Relaxed structures: Sr2Pd2In3

Films of Sr2Pd2In3 with (001) faces were cut to different thicknesses. Each has the bulk's composition, and bare surfaces. Indices refer to the conventional cell of the ordered crystal (C2/m). The in-plane lattice was held at the bulk's, and all atoms relaxed.

Sr2Pd2In3 (C2/m), relaxed in r2SCAN+D3(BJ)-ATM:
{"group": "C2/m", "cell": {"a": 11.106, "b": 4.472, "c": 7.869, "beta": 117.1}, "sites": [["In", "2a", 0, 0, 0], ["In", "4i", 0.1414, 0, 0.4429], ["Pd", "4i", 0.1292, 0.5, 0.2027], ["Sr", "4i", 0.1407, 0.5, 0.7739]]}

The (001) surface of Sr2Pd2In3 (C2/m), 7.0 Å film, relaxed in r2SCAN:
7
Lattice="4.4805 0 0 -2.2403 5.6007 0 0 0 19.1654" pbc="T T F"
In 0 3.842 6.624
Sr 2.24 1.377 7.933
Pd 2.24 4.516 8.095
In 0 3.577 9.583
Pd 2.24 2.637 11.07
Sr 0 0.176 11.232
In 0 3.311 12.542

The (001) surface of Sr2Pd2In3 (C2/m), 7.0 Å film, relaxed in PBEsol:
7
Lattice="4.4554 0 0 -2.2277 5.5081 0 0 0 19.1654" pbc="T T F"
In 0 3.737 6.628
Sr 2.228 1.321 7.964
Pd 2.228 4.408 8.13
In 0 3.517 9.583
Pd 2.228 2.627 11.035
Sr 0 0.206 11.201
In 0 3.298 12.537

The (001) surface of Sr2Pd2In3 (C2/m), 7.0 Å film, relaxed in r2SCAN+D3(BJ)-ATM:
7
Lattice="4.4712 0 0 -2.2356 5.5535 0 0 0 19.1654" pbc="T T F"
In 0 3.786 6.621
Sr 2.236 1.352 7.934
Pd 2.236 4.475 8.104
In 0 3.546 9.583
Pd 2.236 2.618 11.061
Sr 0 0.188 11.231
In 0 3.307 12.545

The (001) surface of Sr2Pd2In3 (C2/m), 13.9 Å film, relaxed in r2SCAN:
14
Lattice="4.4805 0 0 -2.2403 5.6007 0 0 0 26.1166" pbc="T T F"
In 0 3.736 6.696
Sr 2.24 1.315 7.723
Pd 2.24 4.376 8.223
In 0 3.562 9.644
Sr 0 0.391 11.055
Pd 2.24 2.857 11.051
In 0 3.624 12.659
In 2.24 1.506 13.457
Pd 0 2.272 15.065
Sr 2.24 4.738 15.062
In 2.24 1.567 16.473
Pd 0 0.753 17.894
Sr 0 3.814 18.394
In 2.24 1.393 19.42

The (001) surface of Sr2Pd2In3 (C2/m), 13.9 Å film, relaxed in PBEsol:
14
Lattice="4.4554 0 0 -2.2277 5.5081 0 0 0 26.1166" pbc="T T F"
In 0 3.676 6.719
Sr 2.228 1.296 7.829
Pd 2.228 4.31 8.256
In 0 3.545 9.672
Sr 0 0.407 11.079
Pd 2.228 2.818 11.058
In 0 3.59 12.669
In 2.228 1.454 13.448
Sr 2.228 4.637 15.038
Pd 0 2.227 15.059
In 2.228 1.499 16.444
Pd 0 0.734 17.861
Sr 0 3.749 18.288
In 2.228 1.368 19.398

The (001) surface of Sr2Pd2In3 (C2/m), 13.9 Å film, relaxed in r2SCAN+D3(BJ)-ATM:
14
Lattice="4.4712 0 0 -2.2356 5.5535 0 0 0 26.1166" pbc="T T F"
In 0 3.703 6.701
Sr 2.236 1.306 7.754
Pd 2.236 4.356 8.232
In 0 3.545 9.651
Sr 0 0.395 11.062
Pd 2.236 2.831 11.057
In 0 3.607 12.66
In 2.236 1.479 13.456
Pd 0 2.254 15.059
Sr 2.236 4.691 15.054
In 2.236 1.541 16.466
Pd 0 0.73 17.884
Sr 0 3.78 18.363
In 2.236 1.383 19.416

The (001) surface of Sr2Pd2In3 (C2/m), 20.9 Å film, relaxed in r2SCAN:
21
Lattice="4.4805 0 0 -2.2403 5.6007 0 0 0 33.0678" pbc="T T F"
In 0 3.717 6.677
Sr 2.24 1.287 7.703
Pd 2.24 4.353 8.191
In 0 3.505 9.616
Sr 0 0.339 11.029
Pd 2.24 2.812 11.017
In 0 3.543 12.645
In 2.24 1.498 13.453
Sr 2.24 4.754 14.949
Pd 0 2.263 15.118
In 2.24 1.552 16.534
Pd 0 0.842 17.95
Sr 0 3.951 18.119
In 2.24 1.607 19.615
In 2.24 5.162 20.423
Sr 0 2.766 22.039
Pd 2.24 0.293 22.051
In 2.24 5.201 23.452
Pd 0 4.353 24.877
Sr 2.24 1.818 25.365
In 2.24 4.988 26.391

The (001) surface of Sr2Pd2In3 (C2/m), 20.9 Å film, relaxed in PBEsol:
21
Lattice="4.4554 0 0 -2.2277 5.5081 0 0 0 33.0678" pbc="T T F"
In 0 3.656 6.732
Sr 2.228 1.271 7.841
Pd 2.228 4.289 8.256
In 0 3.507 9.68
Sr 0 0.37 11.09
Pd 2.228 2.787 11.059
In 0 3.533 12.688
In 2.228 1.455 13.475
Sr 2.228 4.666 14.974
Pd 0 2.223 15.128
In 2.228 1.527 16.534
Pd 0 0.831 17.94
Sr 0 3.896 18.094
In 2.228 1.599 19.593
In 2.228 5.028 20.38
Pd 2.228 0.266 22.009
Sr 0 2.684 21.978
In 2.228 5.055 23.388
Pd 0 4.273 24.812
Sr 2.228 1.783 25.227
In 2.228 4.906 26.336

The (001) surface of Sr2Pd2In3 (C2/m), 20.9 Å film, relaxed in r2SCAN+D3(BJ)-ATM:
21
Lattice="4.4712 0 0 -2.2356 5.5535 0 0 0 33.0678" pbc="T T F"
In 0 3.678 6.696
Sr 2.236 1.272 7.749
Pd 2.236 4.326 8.214
In 0 3.489 9.639
Pd 2.236 2.788 11.037
Sr 0 0.343 11.054
In 0 3.532 12.661
In 2.236 1.474 13.464
Sr 2.236 4.711 14.96
Pd 0 2.248 15.122
In 2.236 1.539 16.534
Pd 0 0.831 17.946
Sr 0 3.921 18.108
In 2.236 1.604 19.603
In 2.236 5.101 20.407
Pd 2.236 0.291 22.031
Sr 0 2.735 22.014
In 2.236 5.144 23.429
Pd 0 4.306 24.854
Sr 2.236 1.806 25.319
In 2.236 4.954 26.372
